Relaxed structures from a DFT study of interstitial Au in C (Fd-3m)

They can include metastable forms and reference structures, such as a clean host or a free molecule. Learned potentials proposed many of the starting structures, and made any amorphous part.

A periodic cell (AuC128, charge -1), relaxed in DD-RSH-CAM:
129
Lattice="7.1195 -7.1195 0 7.1195 0 7.1195 0 -7.1195 7.1195" pbc="T T T"
C 6.703 -5.764 1.351
C 4.911 -3.986 1.364
C 3.122 -2.184 1.368
C 5.714 -6.723 2.219
C 4.016 -4.881 2.249
C 8.014 -7.679 2.258
C 2.215 -3.102 2.254
C 7.251 -8.748 2.385
C 6.283 -7.874 3.061
C 4.901 -5.778 3.138
C 3.129 -3.986 3.134
C 6.707 -3.975 3.131
C 4.919 -2.2 3.132
C 3.169 -0.397 3.119
C 1.307 -2.315 3.211
Au 7.595 -6.714 3.792
C 9.381 -8.477 4.045
C 4.009 -6.66 4.03
C 2.237 -4.876 4.025
C 5.785 -4.852 4.039
C 4.026 -3.094 4.02
C 7.556 -10.273 4.077
C 5.638 -8.541 4.101
C 4.875 -7.557 4.945
C 3.134 -5.759 4.907
C 10.255 -5.763 4.911
C 1.345 -4.001 4.931
C 4.903 -3.964 4.896
C 8.478 -3.971 4.913
C 3.158 -2.225 4.902
C 6.697 -2.197 4.915
C 4.921 -0.422 4.917
C 6.661 -9.357 4.953
C 6.59 -5.648 5.034
C 8.601 -7.698 5.095
C 7.583 -11.985 5.801
C 5.787 -10.233 5.832
C 9.363 -10.212 5.799
C 7.592 -8.469 5.846
C 4.009 -8.427 5.819
C 11.145 -8.434 5.8
C 9.381 -6.679 5.835
C 2.248 -6.64 5.793
C 5.788 -6.637 5.823
C 4.028 -4.865 5.792
C 7.568 -4.849 5.824
C 5.804 -3.086 5.798
C 6.689 -11.108 6.705
C 4.903 -9.325 6.711
C 8.462 -9.342 6.714
C 3.161 -7.53 6.676
C 6.696 -7.543 6.699
C 10.266 -7.538 6.708
C 4.923 -5.763 6.69
C 8.47 -5.768 6.696
C 12.03 -5.769 6.702
C 1.365 -5.718 6.659
C 3.144 -3.963 6.672
C 6.707 -3.968 6.7
C 10.245 -3.984 6.704
C 4.914 -2.198 6.681
C 8.469 -2.181 6.711
C 6.712 -0.419 6.704
C 7.611 -13.698 7.527
C 5.799 -11.999 7.592
C 9.391 -11.947 7.552
C 4.01 -10.212 7.6
C 7.588 -10.203 7.578
C 11.143 -10.204 7.577
C 2.284 -8.392 7.556
C 5.805 -8.43 7.588
C 9.357 -8.434 7.587
C 12.907 -8.443 7.579
C 7.581 -6.654 7.586
C 11.127 -6.664 7.579
C 4.066 -6.625 7.558
C 5.811 -4.87 7.58
C 9.353 -4.878 7.588
C 7.571 -3.103 7.585
C 1.592 -7.298 8.32
C 8.476 -11.052 8.431
C 11.979 -7.554 8.441
C 3.265 -5.675 8.41
C 6.612 -2.315 8.443
C 6.695 -9.32 8.474
C 10.242 -9.319 8.471
C 4.926 -7.536 8.469
C 8.47 -7.542 8.476
C 6.696 -5.765 8.474
C 10.246 -5.768 8.475
C 4.915 -3.991 8.47
C 8.464 -3.991 8.477
C 9.563 -13.587 9.257
C 7.631 -11.926 9.312
C 11.187 -11.955 9.352
C 12.866 -10.272 9.364
C 5.807 -10.212 9.366
C 9.364 -10.194 9.358
C 4.033 -8.421 9.365
C 7.581 -8.43 9.365
C 11.108 -8.449 9.366
C 5.808 -6.651 9.365
C 9.355 -6.655 9.367
C 7.574 -4.883 9.37
C 8.737 -12.612 10.045
C 10.287 -11.062 10.265
C 11.949 -9.391 10.289
C 8.472 -9.315 10.255
C 6.695 -7.541 10.255
C 10.239 -7.547 10.257
C 4.923 -5.76 10.254
C 8.47 -5.766 10.256
C 6.673 -4.016 10.267
C 11.154 -13.768 11.147
C 9.425 -11.92 11.119
C 7.584 -10.205 11.145
C 5.806 -8.43 11.145
C 7.58 -6.654 11.147
C 12.914 -12.008 11.156
C 11.113 -10.228 11.159
C 9.354 -8.431 11.15
C 12.02 -11.116 12.049
C 10.239 -9.322 12.048
C 8.473 -7.538 12.037
C 6.693 -5.767 12.041
C 12.925 -13.776 12.934
C 11.135 -12.002 12.934
C 9.351 -10.204 12.938
C 7.583 -8.425 12.93

A periodic cell (AuC128, charge +3), relaxed in DD-RSH-CAM:
129
Lattice="7.1195 -7.1195 0 7.1195 0 7.1195 0 -7.1195 7.1195" pbc="T T T"
C 1.279 -0.446 1.322
C 6.683 -5.766 1.371
C 4.904 -3.984 1.368
C 3.108 -2.194 1.366
C 7.52 -8.457 2.223
C 5.779 -6.665 2.24
C 4.005 -4.889 2.239
C 2.216 -3.102 2.248
C 6.657 -7.556 3.125
C 4.894 -5.778 3.127
C 8.417 -5.765 3.14
C 3.112 -4.009 3.119
C 6.697 -4.012 3.129
C 4.975 -2.329 3.069
C 1.279 -2.238 3.115
C 2.733 -0.452 3.11
C 7.568 -10.211 4.026
C 9.231 -8.492 4.021
C 5.779 -8.44 4.015
C 4.005 -6.667 4.013
C 7.537 -6.66 4.02
C 2.229 -4.89 4.013
C 5.785 -4.891 4.013
C 4.003 -3.139 3.988
C 4.693 -0.813 4.559
C 6.683 -9.309 4.914
C 4.894 -7.553 4.902
C 8.416 -7.539 4.916
C 3.119 -5.779 4.9
C 6.665 -5.772 4.908
C 1.353 -3.987 4.906
C 4.896 -4.007 4.897
C 8.441 -3.972 4.927
C 3.067 -2.265 4.878
C 6.701 -2.241 4.905
C 10.044 -5.59 5.093
C 11.077 -8.514 5.725
C 5.808 -10.157 5.848
C 9.341 -10.239 5.788
C 4.005 -8.442 5.79
C 7.572 -8.433 5.798
C 2.229 -6.666 5.789
C 5.785 -6.667 5.789
C 9.327 -6.659 5.81
C 4.007 -4.893 5.787
C 7.555 -4.881 5.799
C 5.787 -3.117 5.784
C 7.639 -11.945 5.854
C 6.7 -11.082 6.718
C 4.904 -9.312 6.695
C 8.475 -9.33 6.679
C 3.112 -7.561 6.67
C 6.696 -7.551 6.668
C 10.257 -7.549 6.656
C 1.353 -5.773 6.693
C 4.896 -5.783 6.672
C 8.441 -5.754 6.708
C 3.12 -4.005 6.675
C 6.668 -3.998 6.682
C 4.891 -2.228 6.653
C 8.443 -2.202 6.693
C 6.691 -0.457 6.707
C 12.053 -5.715 6.835
C 10.195 -3.906 6.774
C 5.832 -8.466 7.526
C 4.004 -6.693 7.539
C 7.568 -13.773 7.587
C 5.808 -11.952 7.644
C 9.342 -12.012 7.56
C 4.011 -10.184 7.615
C 7.599 -10.213 7.587
C 11.126 -10.237 7.562
C 12.882 -8.451 7.565
C 2.216 -8.431 7.578
C 9.368 -8.445 7.562
C 7.583 -6.666 7.567
C 11.134 -6.666 7.593
C 5.787 -4.896 7.563
C 9.33 -4.868 7.605
C 7.551 -3.106 7.574
C 4.976 -7.611 8.35
C 3.067 -5.803 8.414
C 6.702 -5.775 8.438
C 8.475 -11.121 8.469
C 6.71 -9.344 8.456
C 10.252 -9.342 8.457
C 8.479 -7.556 8.454
C 12.014 -7.561 8.469
C 10.235 -5.774 8.472
C 4.891 -4.027 8.451
C 8.444 -3.986 8.477
C 6.646 -2.228 8.452
C 5.854 -6.729 9.232
C 9.23 -13.778 9.307
C 11.077 -12.074 9.283
C 5.832 -10.274 9.335
C 12.882 -10.235 9.348
C 4.171 -8.523 9.276
C 7.602 -8.456 9.344
C 7.572 -12.001 9.367
C 9.368 -10.238 9.355
C 11.126 -8.448 9.352
C 9.353 -6.668 9.353
C 7.568 -4.889 9.356
C 4.692 -6.121 9.862
C 10.258 -11.145 10.25
C 8.479 -9.346 10.243
C 12.014 -9.331 10.238
C 6.704 -7.578 10.221
C 10.241 -7.557 10.242
C 8.466 -5.777 10.239
C 6.694 -3.972 10.222
C 4.03 -7.414 10.382
C 9.328 -11.991 11.141
C 7.583 -10.233 11.133
C 11.134 -10.208 11.133
C 5.855 -8.566 11.07
C 9.353 -8.447 11.131
C 7.595 -6.666 11.133
C 13.127 -11.755 11.295
Au 11.884 -13.172 11.74
C 10.235 -9.328 12.025
C 8.466 -7.56 12.022
C 12.054 -10.966 12.084
C 6.824 -5.721 12.079
C 9.33 -10.194 12.931
C 7.567 -8.443 12.91
C 11.059 -11.854 13.067
C 13.124 -13.622 13.165

A periodic cell (AuC128, charge +4, atomic moments summing to 0.7 μB), relaxed in DD-RSH-CAM:
129
Lattice="7.1195 -7.1195 0 7.1195 0 7.1195 0 -7.1195 7.1195" pbc="T T T"
C 1.274 -0.449 1.317
C 6.682 -5.766 1.369
C 4.9 -3.987 1.362
C 3.104 -2.196 1.364
C 7.517 -8.458 2.222
C 5.777 -6.666 2.238
C 4.006 -4.89 2.236
C 2.214 -3.104 2.247
C 6.655 -7.557 3.123
C 4.894 -5.778 3.126
C 8.41 -5.765 3.138
C 3.113 -4.008 3.117
C 6.694 -4.011 3.128
C 4.971 -2.33 3.064
C 1.275 -2.243 3.111
C 2.721 -0.454 3.108
C 7.57 -10.212 4.038
C 9.226 -8.495 4.022
C 5.777 -8.442 4.014
C 4.007 -6.668 4.012
C 7.532 -6.66 4.019
C 2.235 -4.889 4.013
C 5.785 -4.89 4.012
C 4.006 -3.138 3.986
C 4.688 -0.804 4.532
C 6.682 -9.311 4.913
C 4.894 -7.555 4.901
C 8.41 -7.541 4.915
C 3.123 -5.779 4.901
C 6.662 -5.772 4.907
C 1.366 -3.982 4.909
C 4.897 -4.006 4.896
C 8.432 -3.968 4.929
C 3.072 -2.258 4.873
C 6.698 -2.237 4.904
C 10.01 -5.581 5.101
C 11.084 -8.499 5.723
C 5.815 -10.164 5.847
C 9.352 -10.232 5.791
C 4.006 -8.444 5.789
C 7.57 -8.434 5.801
C 2.235 -6.667 5.79
C 5.785 -6.668 5.789
C 9.317 -6.662 5.81
C 4.01 -4.893 5.787
C 7.549 -4.88 5.8
C 5.786 -3.114 5.783
C 7.665 -11.938 5.862
C 6.71 -11.083 6.717
C 4.901 -9.318 6.692
C 8.477 -9.329 6.679
C 3.113 -7.563 6.671
C 6.695 -7.552 6.668
C 10.252 -7.546 6.656
C 1.366 -5.772 6.698
C 4.897 -5.784 6.673
C 8.432 -5.751 6.712
C 3.126 -4.003 6.676
C 6.665 -3.996 6.684
C 4.891 -2.224 6.651
C 8.442 -2.203 6.692
C 6.683 -0.466 6.693
C 12.041 -5.73 6.827
C 10.189 -3.904 6.776
C 5.835 -8.47 7.525
C 4.005 -6.694 7.541
C 7.57 -13.76 7.587
C 5.815 -11.952 7.636
C 9.353 -12.008 7.567
C 4.009 -10.187 7.613
C 7.604 -10.212 7.588
C 11.127 -10.236 7.563
C 12.881 -8.451 7.565
C 2.214 -8.433 7.575
C 9.369 -8.445 7.562
C 7.581 -6.668 7.57
C 11.13 -6.67 7.594
C 5.786 -4.897 7.565
C 9.327 -4.87 7.606
C 7.55 -3.106 7.574
C 4.971 -7.616 8.349
C 3.072 -5.808 8.421
C 6.698 -5.776 8.442
C 8.477 -11.121 8.47
C 6.713 -9.344 8.455
C 10.253 -9.342 8.457
C 8.48 -7.556 8.454
C 12.013 -7.563 8.468
C 10.233 -5.774 8.473
C 4.892 -4.029 8.455
C 8.443 -3.987 8.477
C 6.645 -2.229 8.452
C 5.858 -6.733 9.24
C 9.225 -13.778 9.305
C 11.084 -12.077 9.299
C 5.835 -10.274 9.33
C 12.881 -10.235 9.348
C 4.166 -8.529 9.27
C 7.605 -8.456 9.343
C 7.57 -11.998 9.365
C 9.369 -10.238 9.355
C 11.127 -8.449 9.351
C 9.355 -6.669 9.353
C 7.572 -4.894 9.355
C 4.687 -6.149 9.873
C 8.481 -9.346 10.243
C 12.013 -9.332 10.237
C 6.71 -7.577 10.221
C 10.243 -7.558 10.242
C 8.471 -5.776 10.24
C 6.685 -3.985 10.214
C 10.253 -11.144 10.253
C 4.02 -7.422 10.375
C 9.317 -11.991 11.138
C 7.581 -10.23 11.131
C 11.13 -10.207 11.129
C 5.859 -8.558 11.066
C 9.355 -8.447 11.131
C 7.603 -6.665 11.135
C 13.162 -11.744 11.318
Au 11.867 -13.149 11.765
C 10.233 -9.327 12.025
C 8.471 -7.559 12.023
C 12.041 -10.974 12.069
C 6.847 -5.712 12.089
C 9.327 -10.194 12.929
C 7.572 -8.444 12.906
C 11.039 -11.856 13.065
C 13.161 -13.6 13.176

A periodic cell (AuC128, charge +1), relaxed in DD-RSH-CAM:
129
Lattice="7.1195 -7.1195 0 7.1195 0 7.1195 0 -7.1195 7.1195" pbc="T T T"
C 1.568 -0.313 1.308
C 6.709 -5.779 1.371
C 4.928 -3.982 1.362
C 3.177 -2.194 1.352
C 6.885 -8.552 2.152
C 5.653 -6.629 2.202
C 4.01 -4.859 2.246
C 2.289 -3.088 2.247
C 8.117 -8.145 2.408
C 6.125 -7.792 3.004
C 4.866 -5.739 3.14
C 3.15 -3.977 3.134
C 6.711 -3.98 3.145
C 4.947 -2.201 3.138
C 3.233 -0.398 3.141
C 1.516 -2.19 3.181
Au 7.532 -6.799 3.782
C 7.583 -10.171 4.001
C 3.985 -6.645 4.03
C 2.239 -4.857 4.02
C 5.774 -4.846 4.037
C 4.051 -3.092 4.027
C 5.572 -8.529 4.071
C 9.509 -8.457 4.085
C 6.668 -9.314 4.901
C 4.844 -7.548 4.941
C 10.293 -5.752 4.92
C 3.12 -5.749 4.915
C 1.355 -3.961 4.903
C 4.909 -3.966 4.911
C 8.475 -3.979 4.919
C 3.21 -2.22 4.938
C 6.705 -2.199 4.923
C 4.948 -0.416 4.927
C 8.677 -7.653 5.049
C 6.582 -5.663 5.025
C 7.59 -11.978 5.802
C 5.805 -10.213 5.808
C 9.373 -10.205 5.798
C 4.002 -8.431 5.819
C 7.595 -8.432 5.81
C 11.166 -8.427 5.811
C 2.245 -6.645 5.805
C 5.77 -6.639 5.823
C 9.402 -6.641 5.825
C 4.02 -4.867 5.8
C 7.567 -4.857 5.82
C 5.806 -3.087 5.803
C 6.7 -11.101 6.697
C 4.922 -9.318 6.695
C 8.472 -9.328 6.694
C 3.158 -7.534 6.684
C 6.702 -7.529 6.689
C 10.265 -7.536 6.702
C 4.91 -5.764 6.698
C 8.473 -5.755 6.697
C 12.041 -5.76 6.704
C 1.366 -5.747 6.691
C 3.132 -3.976 6.681
C 6.702 -3.975 6.701
C 10.258 -3.975 6.704
C 4.897 -2.205 6.677
C 8.472 -2.182 6.719
C 6.707 -0.427 6.713
C 12.845 -8.418 7.542
C 7.62 -13.767 7.601
C 5.815 -11.995 7.596
C 9.383 -11.977 7.571
C 4.043 -10.21 7.587
C 7.59 -10.206 7.577
C 11.124 -10.215 7.576
C 2.306 -8.411 7.567
C 5.82 -8.429 7.578
C 9.351 -8.427 7.578
C 4.059 -6.641 7.569
C 7.585 -6.644 7.582
C 11.105 -6.638 7.568
C 5.802 -4.877 7.581
C 9.356 -4.857 7.589
C 7.569 -3.095 7.592
C 8.481 -11.08 8.45
C 11.935 -7.529 8.424
C 3.231 -5.72 8.432
C 6.51 -2.366 8.395
C 6.706 -9.319 8.471
C 10.224 -9.325 8.463
C 4.947 -7.534 8.467
C 8.469 -7.535 8.472
C 6.703 -5.755 8.472
C 10.236 -5.749 8.474
C 4.881 -4.019 8.465
C 8.473 -3.964 8.489
C 9.545 -13.671 9.306
C 7.626 -11.961 9.353
C 11.165 -11.986 9.358
C 12.814 -10.298 9.364
C 5.824 -10.213 9.366
C 9.355 -10.206 9.362
C 4.074 -8.425 9.363
C 7.586 -8.428 9.364
C 11.075 -8.446 9.356
C 5.825 -6.645 9.364
C 9.347 -6.643 9.364
C 7.583 -4.862 9.366
C 8.746 -12.703 10.115
C 6.688 -3.977 10.243
C 10.269 -11.087 10.257
C 11.902 -9.405 10.274
C 8.47 -9.319 10.257
C 6.708 -7.536 10.257
C 10.223 -7.538 10.256
C 4.946 -5.751 10.256
C 8.47 -5.751 10.256
C 9.424 -11.951 11.148
C 7.587 -6.644 11.15
C 11.197 -13.756 11.156
C 12.936 -11.983 11.153
C 7.589 -10.209 11.152
C 11.09 -10.244 11.161
C 5.826 -8.427 11.15
C 9.346 -8.43 11.153
C 12.033 -11.103 12.04
C 10.228 -9.326 12.05
C 8.471 -7.535 12.043
C 6.706 -5.753 12.042
C 12.941 -13.763 12.94
C 11.157 -11.986 12.937
C 9.351 -10.208 12.943
C 7.586 -8.427 12.938

A periodic cell (AuC128, charge -1, atomic moments summing to 1.4 μB), relaxed in DD-RSH-CAM:
129
Lattice="7.1195 -7.1195 0 7.1195 0 7.1195 0 -7.1195 7.1195" pbc="T T T"
C 6.719 -5.772 1.354
C 4.911 -3.987 1.367
C 3.115 -2.18 1.368
C 5.73 -6.726 2.228
C 8.092 -7.731 2.27
C 4.015 -4.881 2.25
C 2.208 -3.103 2.257
C 7.269 -8.765 2.405
C 6.306 -7.885 3.085
C 4.901 -5.777 3.139
C 3.126 -3.985 3.134
C 6.706 -3.971 3.131
C 4.914 -2.198 3.131
C 3.16 -0.392 3.11
C 1.282 -2.333 3.213
Au 7.556 -6.674 3.781
C 9.372 -8.476 4.045
C 4.01 -6.66 4.029
C 2.236 -4.877 4.026
C 5.78 -4.847 4.04
C 4.021 -3.091 4.019
C 7.553 -10.289 4.088
C 5.631 -8.548 4.1
C 4.873 -7.558 4.943
C 3.135 -5.759 4.905
C 10.258 -5.759 4.909
C 1.343 -4.007 4.936
C 4.9 -3.96 4.898
C 8.477 -3.968 4.913
C 3.153 -2.222 4.902
C 6.696 -2.195 4.914
C 4.919 -0.421 4.916
C 6.656 -9.365 4.953
C 6.581 -5.641 5.048
C 8.619 -7.713 5.076
C 7.584 -11.988 5.804
C 5.785 -10.236 5.837
C 9.361 -10.213 5.799
C 7.585 -8.465 5.832
C 4.009 -8.426 5.817
C 11.145 -8.432 5.799
C 9.377 -6.671 5.821
C 2.25 -6.638 5.789
C 5.782 -6.634 5.825
C 4.026 -4.863 5.792
C 7.565 -4.844 5.828
C 5.803 -3.084 5.799
C 6.689 -11.112 6.71
C 4.901 -9.325 6.712
C 8.461 -9.337 6.707
C 3.162 -7.528 6.671
C 6.693 -7.541 6.695
C 10.264 -7.537 6.704
C 4.92 -5.761 6.692
C 8.467 -5.766 6.693
C 12.032 -5.77 6.705
C 1.366 -5.716 6.653
C 3.143 -3.961 6.672
C 6.707 -3.963 6.703
C 10.244 -3.983 6.705
C 4.916 -2.195 6.683
C 8.47 -2.178 6.71
C 6.714 -0.419 6.703
C 7.623 -13.7 7.52
C 9.392 -11.946 7.55
C 2.286 -8.384 7.549
C 5.802 -12.004 7.6
C 4.007 -10.211 7.603
C 7.586 -10.201 7.576
C 11.145 -10.203 7.576
C 5.803 -8.431 7.586
C 9.356 -8.432 7.583
C 12.914 -8.442 7.584
C 7.579 -6.654 7.583
C 11.129 -6.663 7.581
C 4.064 -6.623 7.558
C 5.809 -4.868 7.58
C 9.353 -4.88 7.587
C 7.572 -3.099 7.589
C 1.583 -7.29 8.301
C 8.479 -11.05 8.431
C 11.988 -7.556 8.447
C 3.265 -5.671 8.409
C 6.693 -9.319 8.473
C 10.244 -9.317 8.468
C 4.923 -7.535 8.467
C 8.469 -7.542 8.473
C 6.694 -5.765 8.472
C 10.246 -5.768 8.476
C 4.916 -3.99 8.471
C 8.463 -3.992 8.476
C 6.616 -2.314 8.451
C 9.563 -13.585 9.25
C 7.635 -11.923 9.314
C 11.187 -11.954 9.351
C 12.867 -10.273 9.365
C 5.805 -10.209 9.367
C 9.366 -10.191 9.357
C 4.026 -8.42 9.363
C 7.58 -8.429 9.364
C 11.11 -8.449 9.366
C 5.806 -6.652 9.363
C 9.354 -6.656 9.366
C 7.573 -4.885 9.369
C 8.746 -12.614 10.055
C 10.289 -11.059 10.264
C 11.947 -9.393 10.287
C 8.472 -9.314 10.253
C 6.694 -7.541 10.254
C 10.24 -7.546 10.256
C 4.922 -5.761 10.254
C 8.469 -5.767 10.255
C 6.671 -4.021 10.271
C 11.151 -13.768 11.144
C 9.431 -11.914 11.12
C 7.584 -10.203 11.144
C 5.803 -8.429 11.144
C 9.353 -8.43 11.148
C 7.579 -6.654 11.147
C 12.912 -12.012 11.156
C 11.113 -10.228 11.159
C 12.02 -11.117 12.05
C 10.239 -9.322 12.048
C 8.474 -7.537 12.035
C 6.692 -5.769 12.043
C 12.925 -13.777 12.935
C 11.136 -12.002 12.936
C 9.35 -10.203 12.938
C 7.583 -8.425 12.928

A periodic cell (AuC128, atomic moments summing to 0.6 μB), relaxed in HSE06:
129
Lattice="7.1195 -7.1195 0 7.1195 0 7.1195 0 -7.1195 7.1195" pbc="T T T"
C 1.563 -0.337 1.343
C 6.697 -5.786 1.378
C 4.927 -3.983 1.361
C 3.179 -2.197 1.355
C 6.879 -8.539 2.154
C 5.62 -6.628 2.199
C 4.003 -4.856 2.246
C 2.297 -3.089 2.255
C 8.127 -8.199 2.445
C 6.122 -7.75 2.988
C 4.85 -5.734 3.133
C 3.15 -3.978 3.134
C 6.709 -3.984 3.144
C 4.948 -2.203 3.138
C 3.24 -0.401 3.145
C 1.551 -2.194 3.205
Au 7.532 -6.823 3.785
C 7.6 -10.164 4
C 3.981 -6.645 4.031
C 2.239 -4.858 4.023
C 5.768 -4.849 4.035
C 4.052 -3.095 4.028
C 5.592 -8.508 4.064
C 9.531 -8.468 4.098
C 6.678 -9.306 4.894
C 4.845 -7.547 4.943
C 3.116 -5.752 4.918
C 10.297 -5.748 4.92
C 1.355 -3.963 4.908
C 4.907 -3.97 4.908
C 8.476 -3.979 4.919
C 3.218 -2.223 4.944
C 6.704 -2.201 4.922
C 4.949 -0.416 4.927
C 8.69 -7.651 5.044
C 6.579 -5.667 5.013
C 7.591 -11.983 5.808
C 5.811 -10.208 5.803
C 9.375 -10.209 5.802
C 4.001 -8.429 5.82
C 7.604 -8.431 5.809
C 11.162 -8.432 5.806
C 2.241 -6.648 5.812
C 5.769 -6.638 5.821
C 9.408 -6.639 5.825
C 4.018 -4.869 5.8
C 7.562 -4.856 5.815
C 5.799 -3.09 5.798
C 6.7 -11.101 6.697
C 4.924 -9.316 6.693
C 8.473 -9.33 6.696
C 3.154 -7.537 6.691
C 6.704 -7.527 6.686
C 10.264 -7.536 6.699
C 1.359 -5.759 6.704
C 4.91 -5.764 6.698
C 8.473 -5.75 6.692
C 12.041 -5.759 6.703
C 3.128 -3.983 6.684
C 6.699 -3.972 6.698
C 10.259 -3.972 6.702
C 4.881 -2.205 6.66
C 8.47 -2.182 6.721
C 6.699 -0.437 6.716
C 12.83 -8.449 7.519
C 7.61 -13.788 7.623
C 5.816 -11.997 7.595
C 9.381 -11.984 7.577
C 4.046 -10.209 7.587
C 7.591 -10.209 7.579
C 11.12 -10.217 7.572
C 2.303 -8.414 7.577
C 5.823 -8.428 7.577
C 9.351 -8.428 7.577
C 4.059 -6.641 7.57
C 7.587 -6.641 7.579
C 11.101 -6.638 7.563
C 5.8 -4.874 7.58
C 9.352 -4.85 7.587
C 7.556 -3.082 7.591
C 11.926 -7.533 8.414
C 3.231 -5.725 8.438
C 6.482 -2.325 8.355
C 8.478 -11.088 8.456
C 6.707 -9.32 8.471
C 10.223 -9.326 8.463
C 4.949 -7.533 8.467
C 8.469 -7.534 8.47
C 6.704 -5.751 8.47
C 10.232 -5.745 8.47
C 4.881 -4.014 8.464
C 8.469 -3.952 8.489
C 9.549 -13.68 9.311
C 12.825 -10.28 9.344
C 7.624 -11.972 9.359
C 11.167 -11.984 9.357
C 5.824 -10.215 9.365
C 9.355 -10.209 9.362
C 4.079 -8.426 9.364
C 7.587 -8.427 9.364
C 11.075 -8.444 9.353
C 5.827 -6.642 9.364
C 9.346 -6.64 9.363
C 7.584 -4.854 9.363
C 8.745 -12.718 10.13
C 6.696 -3.959 10.235
C 10.274 -11.084 10.258
C 11.913 -9.393 10.268
C 8.47 -9.32 10.257
C 6.708 -7.535 10.256
C 10.221 -7.538 10.254
C 4.949 -5.746 10.255
C 8.469 -5.747 10.255
C 12.942 -11.973 11.148
C 9.43 -11.948 11.146
C 7.587 -6.642 11.15
C 11.202 -13.754 11.157
C 7.588 -10.211 11.151
C 11.098 -10.234 11.156
C 5.826 -8.427 11.15
C 9.346 -8.43 11.152
C 12.038 -11.096 12.037
C 10.23 -9.324 12.049
C 8.469 -7.536 12.044
C 6.706 -5.751 12.041
C 12.943 -13.765 12.941
C 11.161 -11.982 12.935
C 9.351 -10.205 12.943
C 7.585 -8.428 12.938

A periodic cell (AuC128, atomic moments summing to 0.7 μB), relaxed in DD-RSH-CAM:
129
Lattice="7.1195 -7.1195 0 7.1195 0 7.1195 0 -7.1195 7.1195" pbc="T T T"
C 6.713 -5.77 1.361
C 4.914 -3.988 1.366
C 3.132 -2.187 1.362
C 5.711 -6.715 2.23
C 4.013 -4.877 2.249
C 2.22 -3.096 2.246
C 8.044 -7.75 2.254
C 7.201 -8.737 2.366
C 6.27 -7.882 3.083
C 4.893 -5.773 3.141
C 3.128 -3.982 3.134
C 6.708 -3.972 3.132
C 4.922 -2.199 3.132
C 3.181 -0.39 3.116
C 1.325 -2.293 3.199
Au 7.563 -6.695 3.775
C 9.389 -8.46 4.039
C 4.005 -6.659 4.032
C 2.236 -4.872 4.024
C 5.781 -4.848 4.037
C 4.025 -3.091 4.018
C 7.551 -10.259 4.068
C 5.62 -8.549 4.105
C 4.868 -7.559 4.946
C 3.132 -5.757 4.908
C 10.263 -5.757 4.912
C 1.346 -3.995 4.927
C 4.902 -3.962 4.9
C 8.479 -3.97 4.914
C 3.158 -2.22 4.903
C 6.698 -2.197 4.916
C 4.924 -0.42 4.919
C 6.655 -9.356 4.95
C 6.589 -5.649 5.041
C 8.603 -7.687 5.071
C 7.582 -11.987 5.805
C 5.788 -10.235 5.834
C 9.362 -10.21 5.797
C 7.584 -8.46 5.834
C 4.009 -8.429 5.819
C 11.145 -8.431 5.798
C 9.379 -6.663 5.825
C 2.249 -6.641 5.795
C 5.783 -6.638 5.825
C 4.026 -4.864 5.792
C 7.569 -4.847 5.826
C 5.802 -3.085 5.798
C 6.691 -11.11 6.709
C 4.905 -9.326 6.71
C 8.463 -9.336 6.705
C 3.165 -7.531 6.674
C 6.694 -7.54 6.698
C 10.262 -7.539 6.703
C 4.921 -5.761 6.691
C 8.468 -5.764 6.696
C 12.033 -5.77 6.706
C 1.37 -5.724 6.666
C 3.143 -3.963 6.673
C 6.705 -3.968 6.7
C 10.247 -3.984 6.705
C 4.909 -2.198 6.68
C 8.471 -2.182 6.711
C 6.711 -0.425 6.708
C 7.615 -13.715 7.544
C 5.803 -12.004 7.6
C 9.393 -11.951 7.555
C 4.016 -10.215 7.6
C 7.588 -10.202 7.576
C 11.14 -10.205 7.576
C 2.297 -8.399 7.55
C 5.806 -8.431 7.586
C 9.355 -8.431 7.582
C 12.9 -8.446 7.577
C 7.581 -6.653 7.585
C 11.126 -6.661 7.579
C 4.067 -6.626 7.559
C 5.809 -4.87 7.58
C 9.354 -4.876 7.588
C 7.57 -3.102 7.585
C 1.614 -7.322 8.328
C 8.48 -11.054 8.433
C 11.979 -7.557 8.445
C 3.266 -5.678 8.413
C 6.595 -2.325 8.434
C 6.697 -9.319 8.473
C 10.24 -9.318 8.468
C 4.93 -7.534 8.467
C 8.469 -7.541 8.475
C 6.696 -5.764 8.473
C 10.245 -5.766 8.476
C 4.909 -3.995 8.469
C 8.463 -3.988 8.475
C 9.573 -13.594 9.262
C 7.636 -11.925 9.319
C 11.186 -11.957 9.352
C 12.857 -10.28 9.36
C 5.809 -10.211 9.365
C 9.365 -10.193 9.358
C 11.104 -8.45 9.366
C 4.039 -8.422 9.362
C 7.581 -8.43 9.366
C 5.811 -6.65 9.365
C 9.353 -6.654 9.367
C 7.575 -4.88 9.369
C 8.749 -12.624 10.065
C 10.288 -11.062 10.264
C 11.939 -9.397 10.287
C 8.472 -9.315 10.255
C 6.696 -7.541 10.255
C 10.237 -7.546 10.257
C 4.928 -5.758 10.254
C 8.469 -5.764 10.256
C 6.672 -4.013 10.264
C 11.16 -13.764 11.149
C 9.433 -11.917 11.123
C 7.586 -10.204 11.146
C 5.808 -8.429 11.146
C 7.581 -6.653 11.148
C 12.916 -12.006 11.158
C 11.11 -10.231 11.159
C 9.353 -8.431 11.151
C 12.022 -11.116 12.049
C 10.238 -9.323 12.049
C 8.473 -7.538 12.038
C 6.695 -5.767 12.044
C 12.928 -13.775 12.937
C 11.139 -12 12.937
C 9.352 -10.205 12.939
C 7.585 -8.427 12.931
